Crystal record: Nb6AlAu (Pm-3)

This crystal was modelled from Nb3Au (Pm-3n) by replacing 50% of the Au by Al in an ordered pattern.

The geometry is from PBEsol (our DFT code, 420 eV cutoff) under symmetry constraints. Values from the machine-learned potential PET-MAD-S 1.6 follow a separate relaxation.

Computing times, on virtual CPUs of a shared Intel Xeon (Granite Rapids) server
Method | k-points | One run
PBEsol (our DFT code) | 7×7×7 | 28 s on 1 CPU
SCAN (GPAW) | 7×7×7 | not given
PET-MAD-S 1.6 | n/a | under 1 s on 1 CPU
One run is the wall time to compute the 8-atom cell from scratch, at fixed geometry with those k-points, plus any analysis of its bands, orbitals and charges, which differs between methods.

The density of states is a broadened average over interpolated bands, and can be 20% or more from the value at the Fermi level itself. The orbitals' densities at the program's own Fermi level add up to more than the PBEsol density of states. Two such values in three are over 10% too low, and some by half.

data_Nb6AlAu
_symmetry_space_group_name_H-M 'Pm-3'
_symmetry_Int_Tables_number 200
_cell_length_a 5.161
_cell_length_b 5.161
_cell_length_c 5.161
_cell_angle_alpha 90
_cell_angle_beta 90
_cell_angle_gamma 90
loop_
_atom_site_label
_atom_site_fract_x
_atom_site_fract_y
_atom_site_fract_z
Nb1 0 0.5 0.251
Al1 0.5 0.5 0.5
Au1 0 0 0

Method | Formation energy (eV/atom) | Volume per atom (Å³) | Bulk modulus (GPa) | Density of states within 0.4 eV of E_F (states/eV per atom)
PBEsol | −0.164 | 17.18 | n/a | 1.28
PET-MAD-S 1.6 | −0.190 | 17.67 | 145 | n/a

It has no band gap in PBEsol, and the states at the Fermi level are mainly Nb d.

At 0 K, PBEsol finds it unstable, with imaginary vibration at the zone centre (down to 52i cm⁻¹).